Relaxed structures: Ta4WRu3

One point defect at a time was put into Ta4WRu3: Ru vacancy (14-fold site); Ta vacancy; W vacancy. The perfect cell has 32 atoms. Its lattice was held, and the atoms relaxed.

A neutral Ru vacancy (14-fold site) in Ta4WRu3 (I4/mmm), 32-atom cell, relaxed in r2SCAN:
{"group": "I4mm", "cell": {"a": 6.351, "c": 25.315}, "sites": [["Ru", "2a", 0, 0, 0.1264], ["Ru", "2a", 0, 0, 0.25], ["Ru", "2a", 0, 0, 0.6271], ["Ru", "2a", 0, 0, 0.752], ["Ru", "2a", 0, 0, 0.8735], ["Ru", "4b", 0, 0.5, 0.1232], ["Ru", "4b", 0, 0.5, 0.3761], ["Ru", "4b", 0, 0.5, 0.4998], ["Ta", "8c", 0.2445, 0.2445, 0.3137], ["Ta", "8c", 0.2446, 0.2446, 0.4361], ["Ta", "8c", 0.2488, 0.2488, 0.0616], ["Ta", "8c", 0.2494, 0.2494, 0.6885], ["W", "2a", 0, 0, 0.5006], ["W", "2a", 0, 0, 0.9983], ["W", "4b", 0, 0.5, 0.2504]]}

A neutral Ru vacancy (14-fold site) in Ta4WRu3 (I4/mmm), 32-atom cell, relaxed in PBEsol:
{"group": "I4mm", "cell": {"a": 6.323, "c": 25.158}, "sites": [["Ru", "2a", 0, 0, 0.126], ["Ru", "2a", 0, 0, 0.2498], ["Ru", "2a", 0, 0, 0.6269], ["Ru", "2a", 0, 0, 0.7528], ["Ru", "2a", 0, 0, 0.8737], ["Ru", "4b", 0, 0.5, 0.1235], ["Ru", "4b", 0, 0.5, 0.3761], ["Ru", "4b", 0, 0.5, 0.4997], ["Ta", "8c", 0.2444, 0.2444, 0.3138], ["Ta", "8c", 0.2447, 0.2447, 0.436], ["Ta", "8c", 0.249, 0.249, 0.0617], ["Ta", "8c", 0.2493, 0.2493, 0.6883], ["W", "2a", 0, 0, 0.5006], ["W", "2a", 0, 0, 0.9982], ["W", "4b", 0, 0.5, 0.2504]]}

A neutral Ta vacancy in Ta4WRu3 (I4/mmm), 32-atom cell, relaxed in r2SCAN:
31
Lattice="-4.491 4.491 0 4.491 4.491 0 -4.491 0 -12.6577" pbc="T T T"
Ru -2.247 2.246 -12.648
W -4.491 4.498 -12.642
Ru -2.244 6.737 -12.648
W -4.491 8.976 -12.642
Ta -4.491 2.246 -11.086
Ta -6.737 4.491 -11.084
Ta -2.246 4.491 -11.084
Ru -2.247 2.246 -9.518
Ru -4.491 4.489 -9.473
Ru 0 4.493 -9.473
Ru -2.245 6.737 -9.518
Ta -4.491 2.246 -7.963
Ta -4.491 6.737 -8.001
Ta -6.737 4.491 -7.936
Ta -2.246 4.491 -7.936
W -2.239 2.246 -6.336
Ru -4.491 4.502 -6.334
Ru 0 4.48 -6.334
W -2.252 6.737 -6.336
Ta 0 2.246 -4.753
Ta -2.246 4.491 -4.757
Ta 2.246 4.491 -4.757
Ta 0 6.737 -4.756
Ru -4.491 4.474 -3.195
Ru 0 4.508 -3.195
Ru -2.253 2.246 -3.13
Ru -2.238 6.737 -3.13
Ta 0 2.246 -1.528
Ta -2.246 4.491 -1.531
Ta 2.246 4.491 -1.531
Ta 0 6.737 -1.504

A neutral Ta vacancy in Ta4WRu3 (I4/mmm), 32-atom cell, relaxed in PBEsol:
31
Lattice="-4.4711 4.4711 0 4.4711 4.4711 0 -4.4711 0 -12.579" pbc="T T T"
Ru -2.233 2.236 -12.563
W -4.471 4.484 -12.558
Ru -2.238 6.707 -12.563
W -4.471 8.93 -12.558
Ta -4.471 2.236 -11.014
Ta -6.707 4.471 -11.012
Ta -2.236 4.471 -11.012
Ru -2.227 2.236 -9.464
Ru -2.244 6.707 -9.464
Ru -4.471 4.478 -9.422
Ru 0 4.465 -9.422
Ta -4.471 2.236 -7.917
Ta -6.707 4.471 -7.888
Ta -2.236 4.471 -7.888
Ta -4.471 6.707 -7.948
W -2.229 2.236 -6.298
Ru -4.471 4.483 -6.296
Ru 0 4.459 -6.296
W -2.242 6.707 -6.298
Ta 0 2.236 -4.718
Ta -2.236 4.471 -4.725
Ta 2.236 4.471 -4.725
Ta 0 6.707 -4.728
Ru -4.471 4.452 -3.171
Ru 0 4.49 -3.171
Ru -2.244 2.236 -3.111
Ru -2.227 6.707 -3.111
Ta 0 2.236 -1.52
Ta -2.236 4.471 -1.523
Ta 2.236 4.471 -1.523
Ta 0 6.707 -1.499

A neutral W vacancy in Ta4WRu3 (I4/mmm), 32-atom cell, relaxed in r2SCAN:
{"group": "I4/mmm", "cell": {"a": 6.351, "c": 25.315}, "sites": [["Ru", "4c", 0, 0.5, 0], ["Ru", "4e", 0, 0, 0.127], ["Ru", "4e", 0, 0, 0.2503], ["Ru", "4e", 0, 0, 0.3735], ["Ru", "8g", 0, 0.5, 0.1232], ["Ta", "16m", 0.2459, 0.2459, 0.0597], ["Ta", "16m", 0.2497, 0.2497, 0.313], ["W", "2b", 0, 0, 0.5], ["W", "4d", 0, 0.5, 0.25]]}

A neutral W vacancy in Ta4WRu3 (I4/mmm), 32-atom cell, relaxed in PBEsol:
{"group": "I4/mmm", "cell": {"a": 6.323, "c": 25.158}, "sites": [["Ru", "4c", 0, 0.5, 0], ["Ru", "4e", 0, 0, 0.1271], ["Ru", "4e", 0, 0, 0.2505], ["Ru", "4e", 0, 0, 0.3742], ["Ru", "8g", 0, 0.5, 0.1231], ["Ta", "16m", 0.2454, 0.2454, 0.0599], ["Ta", "16m", 0.2498, 0.2498, 0.3131], ["W", "2b", 0, 0, 0.5], ["W", "4d", 0, 0.5, 0.25]]}
